Relaxed structures: CoCu

In CoCu, every Cu atom was replaced by Pd or Ag. Each began in the structure of CoCu, and the atoms and the lattice relaxed within its symmetry.

CoCu (Cmmm), spin-polarized, relaxed in PBEsol (VASP):
{"group": "Cmmm", "cell": {"a": 5.008, "b": 10.024, "c": 3.459}, "sites": [["Co", "4f", 0.25, 0.25, 0.5], ["Co", "4i", 0, 0.3717, 0], ["Cu", "4h", 0.2484, 0.5, 0.5], ["Cu", "4i", 0, 0.1261, 0]]}

CoPd (Cmmm), spin-polarized, relaxed in PBEsol (VASP):
{"group": "Cmmm", "cell": {"a": 5.248, "b": 10.511, "c": 3.673}, "sites": [["Co", "4f", 0.25, 0.25, 0.5], ["Co", "4i", 0, 0.3733, 0], ["Pd", "4h", 0.2425, 0.5, 0.5], ["Pd", "4i", 0, 0.1362, 0]]}

CoAg (Cmmm), spin-polarized, relaxed in PBEsol (VASP):
{"group": "Cmmm", "cell": {"a": 5.463, "b": 14.869, "c": 2.691}, "sites": [["Ag", "4h", 0.2366, 0.5, 0.5], ["Ag", "4i", 0, 0.1317, 0], ["Co", "4f", 0.25, 0.25, 0.5], ["Co", "4i", 0, 0.3509, 0]]}

CoAg (Cmmm), held on the lattice of CoCu, spin-polarized, relaxed in PBEsol (VASP):
{"group": "Cmmm", "cell": {"a": 5.008, "b": 10.026, "c": 3.458}, "sites": [["Ag", "4h", 0.2426, 0.5, 0.5], ["Ag", "4i", 0, 0.1343, 0], ["Co", "4f", 0.25, 0.25, 0.5], ["Co", "4i", 0, 0.37, 0]]}
